Trigonal GeSc2Se4 from first principles

This crystal was modelled from GeSb2Te4 (R3m) by replacing Sb by Sc, then replacing Te by Se.

r2SCAN+rVV10: meta-GGA DFT (our DFT code), gave the structure
HSE06: hybrid DFT (our DFT code), at the r2SCAN+rVV10 geometry
rVV10: plane-wave DFT (our DFT code), relaxed for itself
HSE03: hybrid DFT (our DFT code), at the r2SCAN+rVV10 geometry

Computing times, on virtual CPUs of a shared AMD EPYC server
Method | k-points | One run
r2SCAN+rVV10 (our DFT code) | 11×11×11 | 1.7 min on 2 CPUs
rVV10 (our DFT code) | 11×11×11 | 2.1 min on 1 CPU
r2SCAN (VASP) | 11×11×11 | not given
TM (VASP) | 11×11×11 | not given
HSE06 (our DFT code) | 6×6×6 | 70 s on 6 CPUs
HSE03 (our DFT code) | 6×6×6 | 53 s on 6 CPUs
One run is the wall time to compute the 7-atom cell from scratch, at fixed geometry with those k-points, plus any analysis of its bands, orbitals and charges, which differs between methods.

HSE03 is the screened hybrid HSE with about the range that was first printed for it, which is shorter than HSE06's.

Band gap (eV): r2SCAN+rVV10 gives 0.18, HSE06 gives 0.48, rVV10 gives 0.02, HSE03 gives 0.34
Formation energy (eV/atom): r2SCAN+rVV10 gives −1.412, rVV10 gives −1.232
Volume per atom (Å³): r2SCAN+rVV10 gives 24.51, rVV10 gives 25.11
Highest phonon at Γ (cm⁻¹): r2SCAN+rVV10 gives 299, rVV10 gives 273

At 0 K, r2SCAN+rVV10 finds no imaginary vibration at the zone centre.

The crystal is trigonal (R3m). Its primitive cell in fractional coordinates:
a, b, c = 3.81, 3.81, 13.823 Å; α, β, γ = 97.92°, 90°, 120°
Ge 0.0097 0.0194 0.0291
Sc 0.2403 0.4806 0.7209
Sc 0.4868 0.9736 0.4604
Se 0.1204 0.2408 0.3612
Se 0.3762 0.7524 0.1286
Se 0.6076 0.2153 0.8229
Se 0.8641 0.7281 0.5922